Magnetic moments of EuIrP (P213)

The starting structure is Materials Project mp-1095517.

VASP relaxed the atoms and the lattice in PBE+U, with PBE PAW potentials (P, Eu, Ir), a 520 eV cutoff, Gaussian smearing of 0.1 eV, U = 6 eV on Eu f and 4×4×4 k-points along the computed cell's own vectors. The spins are collinear and spin–orbit coupling is left out, so no moment has an orbital part. An atom's moment is the part within a sphere round it, so the atoms' moments needn't add up to the cell's. In a test, a search of spin orders like the one below ended with antiparallel spins for three in four known antiferromagnets, and with parallel ones for seven in eight ferromagnets.

Computing times, on virtual CPUs of a shared server
Method | k-points | Work | Runs | Total CPU time
PBE+U (VASP) | 4×4×4 | 1 cell of 12 atoms, relaxed | 6 | 23 h
A total includes any relaxation, mostly from another method's geometry, and further runs for band edges, spin states, other properties or references, whose cells and meshes can differ.

The PBE+U formation energy is against the pure elements, each relaxed by the same method, and has no fitted corrections. In a test on known compounds, such values lay typically 0.05 eV per atom from measured enthalpies, and over 0.18 in one case of ten. It doesn't show whether the crystal is stable against other compounds.

Net spin moment of the 12-atom cell: PBE+U gives 27.92 μB
Formation energy: PBE+U gives −1.016 eV/atom
Volume: PBE+U gives 21.19 Å³ per atom

In PBE+U the state given has parallel spins, and no gap or one of under 0.1 eV. Its spins started with sizes of 7 μB on Eu. The crystal was first relaxed from a start with parallel spins, and two other patterns of signs were then tried at that geometry. The first state is the one given. The nearest other had antiparallel spins that cancel, and lay 3 meV per atom of Eu above it. So small a difference leaves the true order open. The relaxation kept the symmetry of the atoms and their starting spins. Any distortions of under 0.02 Å were then averaged out.

The crystal is cubic, P213 (No. 198), with a = 6.336 Å. These and the sites are of the conventional cell, and the computed one has 12 atoms.

Element | Site | Position | Spin moment in PBE+U (μB)
P | 4a | 0.3361, 0.3361, 0.3361 | −0.02
Eu | 4a | 0.1161, 0.8839, 0.3839 | 6.71
Ir | 4a | 0.0897, 0.4103, 0.5897 | −0.06